Relaxed structures: Ag2CdSiS3Se

In Ag2CdSiS3Se, one Se atom in 4 was replaced by As, Sb or I. All runs used one cell of 32 atoms, in which the atoms and the lattice relaxed.

Ag2CdSiS3Se (Cm), relaxed in r2SCAN:
{"group": "Cm", "cell": {"a": 8.005, "b": 7.876, "c": 7.054, "beta": 124.01}, "sites": [["Ag", "4b", 0.4934, 0.2716, 0.9997], ["Cd", "2a", 0.0122, 0.5, 0.5135], ["S", "2a", 0.1259, 0, 0.3024], ["S", "4b", 0.1178, 0.2173, 0.7374], ["Se", "2a", 0.1724, 0.5, 0.271], ["Si", "2a", 0.0162, 0, 0.5173]]}

Ag2CdSiS3Se (Cm), relaxed in PBEsol:
{"group": "Cm", "cell": {"a": 7.961, "b": 7.827, "c": 6.946, "beta": 124.48}, "sites": [["Ag", "4b", 0.4935, 0.271, 0.9986], ["Cd", "2a", 0.0123, 0.5, 0.5144], ["S", "2a", 0.1249, 0, 0.2971], ["S", "4b", 0.1207, 0.2192, 0.7432], ["Se", "2a", 0.1677, 0.5, 0.2661], ["Si", "2a", 0.016, 0, 0.5172]]}

As substituting for Se in Ag2CdSiS3Se (Cm), 1 in 4, spin-polarized, relaxed in r2SCAN:
32
Lattice="8.0277 0 0.0193 -3.9775 7.8306 5.8418 -3.9775 -7.8306 5.8418" pbc="T T T"
As 4.273 0 1.588
S -0.167 0 1.83
Cd -1.913 -3.891 2.991
Si 2.08 -3.876 3.039
Si -1.937 0 3.029
Cd 2.121 0 3.028
Cd -1.913 3.891 2.991
Si 2.08 3.876 3.039
S 2.063 -5.623 4.282
S -1.977 -1.71 4.34
S -1.977 1.71 4.34
S 2.063 5.623 4.282
S 1.971 -2.221 4.375
S 1.971 2.221 4.375
Ag 0.022 -5.84 5.82
Ag 3.989 -1.802 5.828
Ag 3.989 1.802 5.828
Ag 0.022 5.84 5.82
Ag 3.993 -6.112 5.864
Ag -0.053 -2.207 5.925
Ag -0.053 2.207 5.925
Ag 3.993 6.112 5.864
Se -3.654 -3.933 7.414
Se 0.338 0 7.405
Se -3.654 3.933 7.414
S -0.149 -4.049 7.625
S -4.186 0 7.585
S -0.149 4.049 7.625
Si -5.914 0 8.836
Cd -1.921 0 8.801
S -5.978 -1.709 10.127
S -5.978 1.709 10.127

As substituting for Se in Ag2CdSiS3Se (Cm), 1 in 4, spin-polarized, relaxed in PBEsol:
32
Lattice="7.9839 0 0.0043 -3.9665 7.7743 5.7297 -3.9665 -7.7743 5.7297" pbc="T T T"
As 4.261 0 1.453
S -0.137 0 1.776
Cd -1.908 -3.86 2.947
Si -1.937 0 2.944
Cd 2.157 0 2.928
Cd -1.908 3.86 2.947
Si 2.049 -3.857 2.978
Si 2.049 3.857 2.978
S 2.028 -5.597 4.243
S 2.028 5.597 4.243
S 1.96 -2.182 4.302
S -1.969 -1.703 4.283
S -1.969 1.703 4.283
S 1.96 2.182 4.302
Ag 3.966 -6.068 5.736
Ag 0 -5.733 5.708
Ag 3.97 -1.784 5.687
Ag 3.97 1.784 5.687
Ag 0 5.733 5.708
Ag 3.966 6.068 5.736
Ag -0.037 -2.183 5.791
Ag -0.037 2.183 5.791
Se -3.675 -3.898 7.239
Se 0.284 0 7.235
Se -3.675 3.898 7.239
S -4.176 0 7.41
S -0.159 -3.987 7.459
S -0.159 3.987 7.459
Cd -1.946 0 8.65
Si -5.904 0 8.671
S -5.971 -1.712 9.968
S -5.971 1.712 9.968

Sb substituting for Se in Ag2CdSiS3Se (Cm), 1 in 4, spin-polarized, relaxed in r2SCAN:
32
Lattice="8.1 0 0.0347 -4.0025 7.8317 5.8487 -4.0025 -7.8317 5.8487" pbc="T T T"
Sb 4.294 0 1.436
S -0.134 0 1.879
Cd -1.897 -3.867 2.993
Cd -1.897 3.867 2.993
Si 2.122 -3.868 3.067
Si -1.9 0 3.08
Cd 2.122 0 3.089
Si 2.122 3.868 3.067
S 2.098 -5.625 4.297
S 2.098 5.625 4.297
S 2.013 -2.234 4.431
S -1.957 -1.714 4.391
S -1.957 1.714 4.391
S 2.013 2.234 4.431
Ag -0.045 -5.616 5.675
Ag -0.045 5.616 5.675
Ag 4.012 -6.128 5.911
Ag 4.051 -1.804 5.859
Ag 4.051 1.804 5.859
Ag 4.012 6.128 5.911
Ag -0.027 -2.247 5.961
Ag -0.027 2.247 5.961
Se -3.641 -3.941 7.445
Se 0.347 0 7.411
Se -3.641 3.941 7.445
S -4.22 0 7.609
S -0.118 -4.065 7.683
S -0.118 4.065 7.683
Si -5.974 0 8.827
Cd -1.928 0 8.812
S -6.083 -1.718 10.108
S -6.083 1.718 10.108

Sb substituting for Se in Ag2CdSiS3Se (Cm), 1 in 4, spin-polarized, relaxed in PBEsol:
32
Lattice="8.0515 0 0.0204 -3.9883 7.7564 5.7419 -3.9883 -7.7564 5.7419" pbc="T T T"
Sb 4.287 0 1.325
S -0.102 0 1.831
Cd -1.88 -3.82 2.949
Cd -1.88 3.82 2.949
Si 2.093 -3.829 3.006
Si -1.89 0 3.012
Cd 2.156 0 3.006
Si 2.093 3.829 3.006
S 2.064 -5.583 4.253
S -1.945 -1.707 4.35
S -1.945 1.707 4.35
S 2.064 5.583 4.253
S 1.991 -2.186 4.372
S 1.991 2.186 4.372
Ag -0.066 -5.537 5.549
Ag -0.066 5.537 5.549
Ag 4.025 -1.78 5.721
Ag 4.025 1.78 5.721
Ag 3.975 -6.08 5.786
Ag 3.975 6.08 5.786
Ag -0.017 -2.246 5.853
Ag -0.017 2.246 5.853
Se 0.299 0 7.235
Se -3.654 -3.901 7.269
Se -3.654 3.901 7.269
S -4.202 0 7.442
S -0.123 -4.042 7.528
S -0.123 4.042 7.528
Si -5.962 0 8.66
Cd -1.941 0 8.658
S -6.082 -1.72 9.951
S -6.082 1.72 9.951

I substituting for Se in Ag2CdSiS3Se (Cm), 1 in 4, relaxed in r2SCAN:
32
Lattice="8.1011 0 0.1263 -3.9387 7.8412 5.8594 -3.9387 -7.8412 5.8594" pbc="T T T"
I 4.129 0 1.328
S -0.212 0 1.827
Cd -1.819 -3.856 3.03
Cd -1.819 3.856 3.03
Si 2.213 -3.876 3.115
Cd 1.935 0 3.14
Si 2.213 3.876 3.115
Si -1.845 0 3.233
S 2.087 -5.608 4.383
S 2.087 5.608 4.383
S 2.173 -2.189 4.45
S -1.82 -1.747 4.497
S -1.82 1.747 4.497
S 2.173 2.189 4.45
Ag -0.145 -5.336 5.599
Ag -0.145 5.336 5.599
Ag -3.956 -1.833 5.895
Ag -3.956 1.833 5.895
Ag 3.999 -6.081 5.996
Ag 0.149 -2.259 6.022
Ag 0.149 2.259 6.022
Ag 3.999 6.081 5.996
Se -3.491 -3.975 7.5
Se 0.448 0 7.489
Se -3.491 3.975 7.5
S -4.111 0 7.655
S 0.043 -4.045 7.783
S 0.043 4.045 7.783
Si -5.89 0 8.839
Cd -1.823 0 8.894
S -6.044 -1.725 10.107
S -6.044 1.725 10.107

I substituting for Se in Ag2CdSiS3Se (Cm), 1 in 4, relaxed in PBEsol:
32
Lattice="8.1227 0 0.0578 -3.9953 7.9237 5.6367 -3.9953 -7.9237 5.6367" pbc="T T T"
I 4.324 0 1.422
S -0.143 0 1.682
Cd -1.856 -3.954 2.922
Cd -1.856 3.954 2.922
Si 2.163 -3.94 2.955
Si 2.163 3.94 2.955
Si -1.764 0 3.061
Cd 1.953 0 3.099
S 2.049 -5.691 4.215
S 2.049 5.691 4.215
S 2.101 -2.241 4.288
S -1.943 -1.751 4.267
S -1.943 1.751 4.267
S 2.101 2.241 4.288
Ag -0.138 -5.426 5.371
Ag -0.138 5.426 5.371
Ag 3.992 -6.088 5.696
Ag 0.038 -2.238 5.715
Ag 4.093 -1.821 5.709
Ag 4.093 1.821 5.709
Ag 0.038 2.238 5.715
Ag 3.992 6.088 5.696
Se -3.618 -3.979 7.136
Se 0.369 0 7.107
Se -3.618 3.979 7.136
S -4.168 0 7.331
S -0.041 -4.04 7.409
S -0.041 4.04 7.409
Si -5.964 0 8.502
Cd -1.87 0 8.544
S -6.107 -1.726 9.789
S -6.107 1.726 9.789
